Relaxed structures: FeB

Films of FeB with (001) faces were cut to different thicknesses. Each has the bulk's composition, and bare surfaces. The in-plane lattice was held at the bulk's, and all atoms relaxed.

The (001) surface of FeB (Cmcm), 4.4 Å film, spin-polarized, relaxed in PBEsol (Quantum ESPRESSO):
6
Lattice="3.9611 -0.0003 0 -1.0172 2.6505 0 0 0 15.9522" pbc="T T F"
B 2.963 1.137 6.53
Fe 0.969 0.372 6.598
B 0.001 1.521 7.976
Fe 1.956 2.271 7.976
Fe 0.969 0.372 9.354
B 2.963 1.137 9.423

The (001) surface of FeB (Cmcm), 5.9 Å film, spin-polarized, relaxed in PBEsol (Quantum ESPRESSO):
8
Lattice="3.9611 -0.0003 0 -1.0172 2.6505 0 0 0 17.4283" pbc="T T F"
B 2.949 1.132 6.537
Fe 0.989 0.379 6.6
B -0.01 1.517 7.95
Fe 1.958 2.272 7.989
Fe 0.986 0.378 9.439
B 2.954 1.134 9.479
Fe 1.955 2.271 10.829
B -0.005 1.518 10.891

The (001) surface of FeB (Cmcm), 7.4 Å film, spin-polarized, relaxed in PBEsol (Quantum ESPRESSO):
10
Lattice="3.9611 -0.0003 0 -1.0172 2.6505 0 0 0 18.9044" pbc="T T F"
B 2.961 1.136 6.535
Fe 0.992 0.381 6.605
B -0.011 1.516 7.965
Fe 1.955 2.271 7.973
Fe 0.96 0.368 9.452
B 2.952 1.133 9.452
B -0.011 1.516 10.94
Fe 1.955 2.271 10.931
Fe 0.992 0.381 12.299
B 2.961 1.136 12.37

The (001) surface of FeB (Cmcm), 8.9 Å film, spin-polarized, relaxed in PBEsol (Quantum ESPRESSO):
12
Lattice="3.9611 -0.0003 0 -1.0172 2.6505 0 0 0 20.3805" pbc="T T F"
B 2.965 1.138 6.533
Fe 0.994 0.381 6.605
B -0.006 1.518 7.965
Fe 1.964 2.274 7.973
Fe 0.972 0.373 9.44
B 2.958 1.135 9.459
B -0.014 1.515 10.922
Fe 1.972 2.277 10.94
Fe 0.98 0.376 12.408
B 2.95 1.132 12.416
B -0.021 1.512 13.848
Fe 1.95 2.269 13.776
